Relaxed structures: BeCdSn2Bi4

In BeCdSn2Bi4, every Sn atom was replaced by Si, Ge or Pb. Each began in the structure of BeCdSn2Bi4, and the atoms and the lattice relaxed within its symmetry.

BeCdSn2Bi4 (I-4), relaxed in SG4 (VASP):
{"group": "I-4", "cell": {"a": 6.411, "c": 13.063}, "sites": [["Be", "2a", 0, 0, 0], ["Bi", "8g", 0.2176, 0.7739, 0.8843], ["Cd", "2d", 0, 0.5, 0.75], ["Sn", "2b", 0, 0, 0.5], ["Sn", "2c", 0, 0.5, 0.25]]}

BeCdSi2Bi4 (I-4), relaxed in PBEsol (our DFT code):
{"group": "I-4", "cell": {"a": 6.217, "c": 12.339}, "sites": [["Be", "2a", 0, 0, 0], ["Bi", "8g", 0.2288, 0.2481, 0.1165], ["Cd", "2d", 0, 0.5, 0.75], ["Si", "2b", 0, 0, 0.5], ["Si", "2c", 0, 0.5, 0.25]]}

BeCdSi2Bi4 (I-4), relaxed in SG4 (VASP):
{"group": "I-4", "cell": {"a": 6.206, "c": 12.303}, "sites": [["Be", "2a", 0, 0, 0], ["Bi", "8g", 0.2281, 0.2487, 0.1161], ["Cd", "2d", 0, 0.5, 0.75], ["Si", "2b", 0, 0, 0.5], ["Si", "2c", 0, 0.5, 0.25]]}

BeCdSi2Bi4 (I-4), relaxed in HSE06 (our DFT code):
{"group": "I-4", "cell": {"a": 6.242, "c": 12.361}, "sites": [["Be", "2a", 0, 0, 0], ["Bi", "8g", 0.229, 0.2506, 0.1165], ["Cd", "2d", 0, 0.5, 0.75], ["Si", "2b", 0, 0, 0.5], ["Si", "2c", 0, 0.5, 0.25]]}

BeCdGe2Bi4 (I-4), relaxed in SG4 (VASP):
{"group": "I-4", "cell": {"a": 6.252, "c": 12.55}, "sites": [["Be", "2a", 0, 0, 0], ["Bi", "8g", 0.2267, 0.2396, 0.1161], ["Cd", "2d", 0, 0.5, 0.75], ["Ge", "2b", 0, 0, 0.5], ["Ge", "2c", 0, 0.5, 0.25]]}

BeCdPb2Bi4 (I-4), relaxed in PBEsol (our DFT code):
{"group": "I-4", "cell": {"a": 6.485, "c": 13.313}, "sites": [["Be", "2a", 0, 0, 0], ["Bi", "8g", 0.2066, 0.775, 0.8843], ["Cd", "2d", 0, 0.5, 0.75], ["Pb", "2b", 0, 0, 0.5], ["Pb", "2c", 0, 0.5, 0.25]]}

BeCdPb2Bi4 (I-4), relaxed in SG4 (VASP):
{"group": "I-4", "cell": {"a": 6.47, "c": 13.323}, "sites": [["Be", "2a", 0, 0, 0], ["Bi", "8g", 0.206, 0.7758, 0.8846], ["Cd", "2d", 0, 0.5, 0.75], ["Pb", "2b", 0, 0, 0.5], ["Pb", "2c", 0, 0.5, 0.25]]}

BeCdPb2Bi4 (I-4), relaxed in HSE06 (our DFT code):
{"group": "I-4", "cell": {"a": 6.525, "c": 13.349}, "sites": [["Be", "2a", 0, 0, 0], ["Bi", "8g", 0.2105, 0.7748, 0.8842], ["Cd", "2d", 0, 0.5, 0.75], ["Pb", "2b", 0, 0, 0.5], ["Pb", "2c", 0, 0.5, 0.25]]}

BeCdGe2Bi4 (I-4), held on the lattice of BeCdSn2Bi4, relaxed in r2SCAN (our DFT code):
{"group": "I-4", "cell": {"a": 6.474, "c": 13.139}, "sites": [["Be", "2a", 0, 0, 0], ["Bi", "8g", 0.2297, 0.2435, 0.1174], ["Cd", "2d", 0, 0.5, 0.75], ["Ge", "2b", 0, 0, 0.5], ["Ge", "2c", 0, 0.5, 0.25]]}

BeCdGe2Bi4 (I-4), held on the lattice of BeCdSn2Bi4, relaxed in PBEsol (our DFT code):
{"group": "I-4", "cell": {"a": 6.423, "c": 13.072}, "sites": [["Be", "2a", 0, 0, 0], ["Bi", "8g", 0.2288, 0.2412, 0.117], ["Cd", "2d", 0, 0.5, 0.75], ["Ge", "2b", 0, 0, 0.5], ["Ge", "2c", 0, 0.5, 0.25]]}

BeCdGe2Bi4 (I-4), held on the lattice of BeCdSn2Bi4, relaxed in SG4 (VASP):
{"group": "I-4", "cell": {"a": 6.411, "c": 13.063}, "sites": [["Be", "2a", 0, 0, 0], ["Bi", "8g", 0.2281, 0.2415, 0.1166], ["Cd", "2d", 0, 0.5, 0.75], ["Ge", "2b", 0, 0, 0.5], ["Ge", "2c", 0, 0.5, 0.25]]}

BeCdGe2Bi4 (I-4), held on the lattice of BeCdSn2Bi4, relaxed in HSE06 (our DFT code):
{"group": "I-4", "cell": {"a": 6.46, "c": 13.094}, "sites": [["Be", "2a", 0, 0, 0], ["Bi", "8g", 0.2293, 0.2443, 0.1171], ["Cd", "2d", 0, 0.5, 0.75], ["Ge", "2b", 0, 0, 0.5], ["Ge", "2c", 0, 0.5, 0.25]]}
